Relaxed structures: Co12Al11CdSi6

A second Cd atom was put on Al sites at different distances from the first, in Cd-doped Co2Al2Si. All runs used one cell of 30 atoms, in which the atoms and the lattice relaxed.

Co12Al11CdSi6 (P31m), relaxed in r2SCAN:
{"group": "P31m", "cell": {"a": 6.705, "c": 9.918}, "sites": [["Al", "1a", 0, 0, 0.8182], ["Al", "2b", "1/3", "2/3", 0.3244], ["Al", "2b", "1/3", "2/3", 0.823], ["Al", "3c", 0, 0.3356, 0.6795], ["Al", "3c", 0, 0.3413, 0.1747], ["Cd", "1a", 0, 0, 0.312], ["Co", "1a", 0, 0, 0.0556], ["Co", "1a", 0, 0, 0.5714], ["Co", "2b", "1/3", "2/3", 0.0688], ["Co", "2b", "1/3", "2/3", 0.5717], ["Co", "3c", 0, 0.3342, 0.9293], ["Co", "3c", 0, 0.3392, 0.4362], ["Si", "3c", 0, 0.6658, 0.5059], ["Si", "3c", 0, 0.6658, 0.9967]]}

Co12Al11CdSi6 (P31m), relaxed in PBEsol:
{"group": "P31m", "cell": {"a": 6.696, "c": 9.914}, "sites": [["Al", "1a", 0, 0, 0.182], ["Al", "2b", "1/3", "2/3", 0.1775], ["Al", "2b", "1/3", "2/3", 0.6762], ["Al", "3c", 0, 0.3354, 0.3202], ["Al", "3c", 0, 0.3398, 0.8244], ["Cd", "1a", 0, 0, 0.6878], ["Co", "1a", 0, 0, 0.4288], ["Co", "1a", 0, 0, 0.9442], ["Co", "2b", "1/3", "2/3", 0.4286], ["Co", "2b", "1/3", "2/3", 0.9312], ["Co", "3c", 0, 0.3343, 0.0704], ["Co", "3c", 0, 0.3395, 0.5638], ["Si", "3c", 0, 0.6659, 0.0031], ["Si", "3c", 0, 0.6664, 0.4949]]}

Co6Al5CdSi3 (C2/m), close pair, relaxed in r2SCAN:
{"group": "C2/m", "cell": {"a": 6.71, "b": 11.649, "c": 10.039, "beta": 90.04}, "sites": [["Al", "4i", 0.1689, 0.5, 0.4328], ["Al", "8j", 0.1629, 0.1712, 0.9216], ["Al", "8j", 0.1659, 0.1677, 0.429], ["Cd", "4i", 0.1775, 0.5, 0.9367], ["Co", "4i", 0.1672, 0.5, 0.6774], ["Co", "4i", 0.1699, 0.5, 0.1973], ["Co", "8j", 0.1633, 0.1698, 0.188], ["Co", "8j", 0.1668, 0.1668, 0.6763], ["Si", "4i", 0.001, 0, 0.7394], ["Si", "8j", 0.0004, 0.3326, 0.7415]]}

Co6Al5CdSi3 (C2/m), close pair, relaxed in PBEsol:
{"group": "C2/m", "cell": {"a": 6.701, "b": 11.63, "c": 10.026, "beta": 90.07}, "sites": [["Al", "4i", 0.1685, 0.5, 0.4328], ["Al", "8j", 0.1637, 0.1704, 0.9228], ["Al", "8j", 0.1659, 0.1676, 0.4294], ["Cd", "4i", 0.1765, 0.5, 0.9364], ["Co", "4i", 0.1675, 0.5, 0.6777], ["Co", "4i", 0.1701, 0.5, 0.1969], ["Co", "8j", 0.1629, 0.1699, 0.1878], ["Co", "8j", 0.1668, 0.1669, 0.6769], ["Si", "4i", 0.0006, 0, 0.7409], ["Si", "8j", 0.0008, 0.333, 0.7424]]}

Co6Al5CdSi3 (P31m), middle pair, relaxed in r2SCAN:
{"group": "P31m", "cell": {"a": 6.709, "c": 10.068}, "sites": [["Al", "1a", 0, 0, 0.326], ["Al", "1a", 0, 0, 0.8236], ["Al", "2b", "1/3", "2/3", 0.8197], ["Al", "3c", 0, 0.3271, 0.169], ["Al", "3c", 0, 0.3314, 0.6819], ["Cd", "2b", "1/3", "2/3", 0.3137], ["Co", "1a", 0, 0, 0.0676], ["Co", "1a", 0, 0, 0.5749], ["Co", "2b", "1/3", "2/3", 0.0562], ["Co", "2b", "1/3", "2/3", 0.5738], ["Co", "3c", 0, 0.3273, 0.4441], ["Co", "3c", 0, 0.3324, 0.9268], ["Si", "3c", 0, 0.6672, 0.993], ["Si", "3c", 0, 0.6675, 0.5123]]}

Co6Al5CdSi3 (P31m), middle pair, relaxed in PBEsol:
{"group": "P31m", "cell": {"a": 6.7, "c": 10.05}, "sites": [["Al", "1a", 0, 0, 0.3254], ["Al", "1a", 0, 0, 0.8231], ["Al", "2b", "1/3", "2/3", 0.8194], ["Al", "3c", 0, 0.3282, 0.1708], ["Al", "3c", 0, 0.3316, 0.6819], ["Cd", "2b", "1/3", "2/3", 0.3137], ["Co", "1a", 0, 0, 0.0679], ["Co", "1a", 0, 0, 0.5744], ["Co", "2b", "1/3", "2/3", 0.0564], ["Co", "2b", "1/3", "2/3", 0.5734], ["Co", "3c", 0, 0.3273, 0.4435], ["Co", "3c", 0, 0.3323, 0.9274], ["Si", "3c", 0, 0.667, 0.5106], ["Si", "3c", 0, 0.6672, 0.9936]]}

Co6Al5CdSi3 (P31m), far pair, relaxed in r2SCAN:
{"group": "P31m", "cell": {"a": 6.714, "c": 5.024}, "sites": [["Al", "2b", "1/3", "2/3", 0.349], ["Al", "3c", 0, 0.3437, 0.6466], ["Cd", "1a", 0, 0, 0.3848], ["Co", "1a", 0, 0, 0.886], ["Co", "2b", "1/3", "2/3", 0.8569], ["Co", "3c", 0, 0.3393, 0.1303], ["Si", "3c", 0, 0.665, 0.9955]]}

Co6Al5CdSi3 (P31m), far pair, relaxed in PBEsol:
{"group": "P31m", "cell": {"a": 6.703, "c": 5.02}, "sites": [["Al", "2b", "1/3", "2/3", 0.3506], ["Al", "3c", 0, 0.3419, 0.6454], ["Cd", "1a", 0, 0, 0.3834], ["Co", "1a", 0, 0, 0.8848], ["Co", "2b", "1/3", "2/3", 0.8574], ["Co", "3c", 0, 0.3397, 0.1301], ["Si", "3c", 0, 0.6657, 0.9964]]}
